Relaxed structures: Pt2Ge

A uniaxial stress strained Pt2Ge along [1-100]. Positive strain is tensile. The atoms and the rest of the lattice relaxed, so that the only stress is the imposed one.

Pt2Ge (P-62m), +0.75% uniaxial strain along [1-100], relaxed in PBEsol (GPAW):
{"group": "Amm2", "cell": {"a": 3.423, "b": 11.835, "c": 6.763}, "sites": [["Ge", "2a", 0, 0, 0.9999], ["Ge", "4e", 0.5, 0.1668, 0.5011], ["Pt", "2a", 0, 0, 0.3753], ["Pt", "2b", 0.5, 0, 0.7142], ["Pt", "4d", 0, 0.1878, 0.8109], ["Pt", "4e", 0.5, 0.1432, 0.1432]]}

Pt2Ge (P-62m), +1.5% uniaxial strain along [1-100], relaxed in PBEsol (GPAW):
{"group": "Amm2", "cell": {"a": 3.408, "b": 11.924, "c": 6.748}, "sites": [["Ge", "2a", 0, 0, 0.9998], ["Ge", "4e", 0.5, 0.167, 0.5022], ["Pt", "2a", 0, 0, 0.3739], ["Pt", "2b", 0.5, 0, 0.7134], ["Pt", "4d", 0, 0.1872, 0.8104], ["Pt", "4e", 0.5, 0.1439, 0.1439]]}

Pt2Ge (P-62m), +2.25% uniaxial strain along [1-100], relaxed in PBEsol (GPAW):
{"group": "Amm2", "cell": {"a": 3.397, "b": 12.012, "c": 6.728}, "sites": [["Ge", "2a", 0, 0, 0.9996], ["Ge", "4e", 0.5, 0.1671, 0.5033], ["Pt", "2a", 0, 0, 0.3725], ["Pt", "2b", 0.5, 0, 0.7129], ["Pt", "4d", 0, 0.1867, 0.8098], ["Pt", "4e", 0.5, 0.1444, 0.1445]]}

Pt2Ge (P-62m), +2.25% uniaxial strain along [1-100], other dimensions held, relaxed in PBEsol (GPAW):
{"group": "Cm", "cell": {"a": 6.782, "b": 12.012, "c": 3.435, "beta": 90.0}, "sites": [["Ge", "2a", 0.4994, 0.5, 0.4999], ["Ge", "4b", 0.0027, 0.333, 0.0003], ["Pt", "2a", 0.2112, 0.5, 0.9999], ["Pt", "2a", 0.371, 0, 0.4999], ["Pt", "4b", 0.1453, 0.1451, 0.9999], ["Pt", "4b", 0.3112, 0.3142, 0.4999]]}
